Relaxed structures: UBC

One point defect at a time was put into UBC: B vacancy; B interstitial; H interstitial. The perfect cell has 24 atoms. In each cell the atoms and the lattice relaxed.

A neutral B vacancy in UBC (Cmcm), 24-atom cell, relaxed in r2SCAN:
23
Lattice="-1.7727 5.9562 3.3643 -1.7727 -5.9562 3.3643 7.1012 0 0.0057" pbc="T T T"
B 3.548 -0.405 0.814
B 0.021 -0.454 1.061
C 1.777 -3.985 2.526
C 5.328 -3.839 2.529
U 1.777 -1.663 2.526
U 5.328 -1.617 2.529
B 3.546 0.406 2.453
C 3.559 1.985 2.5
U -0.006 4.308 2.534
U 3.56 4.308 2.518
B 0.008 0.406 2.598
C -0.004 1.985 2.551
B 3.534 -0.454 3.991
U -0.03 -4.312 4.189
U 3.59 -4.326 4.186
C -0.002 -1.981 4.221
C 3.56 -1.984 4.206
B 0.006 -0.405 4.237
U -1.808 1.63 4.23
U 1.812 1.645 4.227
C -1.778 3.972 4.21
C 1.784 3.975 4.195
B 0.005 0.4 5.89

A neutral B vacancy in UBC (Cmcm), 24-atom cell, relaxed in PBEsol:
23
Lattice="-1.7635 5.9217 3.3034 -1.7635 -5.9217 3.3034 7.0644 0 0.0056" pbc="T T T"
B 3.527 -0.403 0.802
B 0.022 -0.449 1.012
B 3.523 0.405 2.417
C 1.768 -3.957 2.48
C 5.3 -3.796 2.483
U 1.768 -1.653 2.48
U 5.3 -1.598 2.483
B 0.013 0.405 2.543
C -0.002 1.983 2.507
C 3.538 1.983 2.453
U -0.011 4.29 2.487
U 3.547 4.29 2.473
B 3.514 -0.449 3.948
U -0.034 -4.292 4.109
U 3.576 -4.308 4.107
C -0.003 -1.98 4.14
C 3.541 -1.986 4.126
C -1.768 3.936 4.137
C 1.775 3.942 4.124
B 0.009 -0.403 4.158
U -1.803 1.614 4.156
U 1.806 1.629 4.154
B 0.005 0.393 5.783

A neutral B interstitial in UBC (Cmcm), 24-atom cell, relaxed in r2SCAN:
25
Lattice="-1.9571 6.0099 3.2487 -1.747 -5.9448 3.2483 7.4126 -0.1297 0.0024" pbc="T T T"
B 3.7 -0.541 0.778
B -0.039 -0.403 0.866
C 5.629 -4.089 2.448
C 1.968 -4.046 2.434
U 1.861 -1.712 2.427
B 3.685 0.289 2.407
C 3.758 1.856 2.42
B 1.41 3.13 2.433
U 3.667 4.237 2.441
U 5.569 -1.754 2.457
B 0.028 0.437 2.467
C 0.096 2.053 2.452
C 1.714 3.878 3.915
U 0.117 -4.442 3.989
C 3.681 -2.067 4.037
B 3.667 -0.489 4.025
U 3.794 -4.413 4.086
B 0.001 -0.457 4.094
U 1.874 1.502 4.121
U -1.887 1.663 4.058
C -1.991 4.026 4.109
C -0.04 -2.055 4.2
U -2.061 -1.425 5.691
B 0.001 0.393 5.685
B 3.657 0.352 5.695

A neutral B interstitial in UBC (Cmcm), 24-atom cell, relaxed in PBEsol:
25
Lattice="-1.9378 5.9738 3.2054 -1.7374 -5.9122 3.2063 7.3533 -0.124 0.0016" pbc="T T T"
B 3.672 -0.532 0.774
B -0.042 -0.4 0.848
C 5.587 -4.056 2.417
C 1.948 -4.016 2.4
U 1.838 -1.699 2.4
U 5.518 -1.739 2.42
B 3.652 0.294 2.378
B 0.024 0.434 2.433
C 3.713 1.861 2.391
C 0.101 2.047 2.417
B 1.428 3.102 2.398
U 3.635 4.222 2.408
U 0.111 -4.424 3.924
C 1.701 3.854 3.874
U 3.76 -4.385 4.036
C 3.648 -2.059 3.985
B -0.002 -0.453 4.032
B 3.639 -0.481 3.98
U -1.866 1.651 4
C -0.041 -2.048 4.135
U 1.854 1.492 4.078
C -1.973 3.993 4.051
U -2.036 -1.427 5.616
B 3.625 0.349 5.619
B 0.003 0.386 5.61

A neutral H interstitial in UBC (Cmcm), 24-atom cell, relaxed in r2SCAN:
25
Lattice="-1.809 5.9736 3.3044 -1.8089 -5.9736 3.3045 7.2359 -0.0001 0" pbc="T T T"
B 0.051 -0.411 0.829
B 3.709 -0.417 0.797
C 1.857 -3.989 2.475
C 5.482 -3.982 2.481
U 1.859 -1.67 2.479
U 5.475 -1.637 2.478
B 0.002 0.41 2.479
H 2.254 0.376 2.479
B 3.704 0.42 2.477
C 0.058 1.989 2.479
C 3.71 2.014 2.477
U 0.055 4.326 2.483
U 3.679 4.336 2.474
U 0.047 -4.315 4.121
U 3.669 -4.328 4.127
C 0.052 -1.988 4.132
C 3.675 -1.989 4.137
B 0.049 -0.412 4.128
U -1.763 1.646 4.132
U 1.862 1.658 4.142
C -1.755 3.985 4.129
C 1.865 3.985 4.125
B 3.712 -0.417 4.16
B 0.052 0.407 5.775
B 3.674 0.411 5.791

A neutral H interstitial in UBC (Cmcm), 24-atom cell, relaxed in PBEsol:
25
Lattice="-1.7952 5.9424 3.2608 -1.7947 -5.9423 3.261 7.1798 -0.0003 0" pbc="T T T"
B 0.054 -0.407 0.817
B 3.675 -0.411 0.794
C 1.846 -3.962 2.443
C 5.441 -3.953 2.448
U 1.847 -1.663 2.446
U 5.437 -1.628 2.445
B 0.019 0.406 2.446
H 2.193 0.374 2.447
B 3.675 0.413 2.445
C 0.059 1.988 2.447
C 3.672 2.008 2.445
U 0.056 4.304 2.448
U 3.651 4.313 2.443
U 0.05 -4.292 4.063
U 3.645 -4.307 4.074
C 0.055 -1.984 4.077
C 3.648 -1.987 4.082
B 0.052 -0.406 4.075
B 3.677 -0.412 4.098
U -1.745 1.636 4.076
U 1.85 1.65 4.092
C -1.74 3.956 4.073
C 1.852 3.958 4.072
B 0.054 0.403 5.701
B 3.647 0.407 5.713
